Tetragonal Sr2RhAuN from first principles

The starting structure is a calculated one from the Open Quantum Materials Database.

How was it computed?
We optimised the atoms and lattice with plane-wave r2SCAN in our DFT code, keeping the symmetry. For comparison we relaxed it with PBEsol (our DFT code).

Computing times, on virtual CPUs of a shared Intel Xeon server
Method | k-points | One run
r2SCAN (our DFT code) | 7×7×10 | 62 s on 1 CPU
PBEsol (our DFT code) | 7×7×10 | 45 s on 1 CPU
r2SCAN+SOC (our DFT code) | 7×7×10 | 2.2 min on 1 CPU
SCAN+rVV10 (VASP) | 7×7×10 | not given
HSE06 (our DFT code) | 6×6×8 | 2.1 min on 4 CPUs
PBEsol+DMFT (w2dynamics) | 12×8×8 | not given
One run is the wall time to compute the 5-atom cell from scratch, at fixed geometry with those k-points, plus any analysis of its bands, orbitals and charges, which differs between methods. DMFT's k-points and times are for primitive cells, which can have fewer atoms, and one run covers its bands and all the iterations of its loop.

The plasma energy is the unscreened one, from the bands' slopes on the Fermi surface, which was sampled on a fine grid of its own, and not on the k-mesh. It is not the plasmon's energy, which is shifted by transitions between bands. Among metals that have been measured, Drude fits to optical data mostly come within 10% of such values for simple and noble metals. They are up to about 40% lower for transition metals and their compounds, and lower still for strongly correlated ones. The mean over directions is a root mean square, and can be far from the value in any one direction: here the values in the basal plane and along c differ by a factor of up to 2.3. Spin-orbit coupling can matter with Au: in tests on metals with 5d elements, it lowered the plasma energy by 5% typically and 17% at most. The resistivity is only the part that phonons cause in a perfect, ordered crystal, by the Boltzmann equation with harmonic phonons and no thermal expansion. In tests, half of 74 compounds measured 1.1 to 2 times r2SCAN's value, or 1.2 to 2.1 times PBEsol's, in part from their defects. A quarter measured more, carbides often several times as much, and a few about a third less than was computed. Spin-orbit coupling is left out, and can matter with Au: in tests with Ta, W, Re, Ir and Pt, leaving it out put the resistivity 4 to 36% low. The mean over directions is the inverse of the mean conductivity, and is near a polycrystal's value.

Where are the atoms?
The crystal is tetragonal (P4/mmm). Its primitive cell in extended XYZ format, in Å:
5
Lattice="5.3767 0 0 0 5.3767 0 0 0 3.7893" pbc="T T T"
N 0 0 1.895
Sr 0 2.688 1.895
Sr 2.688 0 1.895
Rh 0 0 0
Au 2.688 2.688 0

What does the calculation predict?
Property | r2SCAN | PBEsol
Formation energy (eV/atom) | −0.749 | −0.674
Volume per atom (Å³) | 21.91 | 21.24
Resistivity from phonons at 300 K (mean over directions), in μΩ cm | 7.7 | 7.4
Drude plasma energy (mean over directions), in eV | 4.73 | 4.81

It has no band gap in r2SCAN. It has none in HSE06 either. Dynamical mean-field theory (PBEsol+DMFT in w2dynamics; U = 4.5 eV and J = 0.67 eV on Rh d; a static U of 6 eV on N p) describes the paramagnet at 600 K. Such results depend on U and J, and some true Mott insulators stay metals. The paramagnet is a Fermi liquid. It has a mass enhancement of 1.1 and no large unscreened d moment.

What is known of its stability?
At 0 K, r2SCAN finds no imaginary vibration in a supercell of 80 atoms.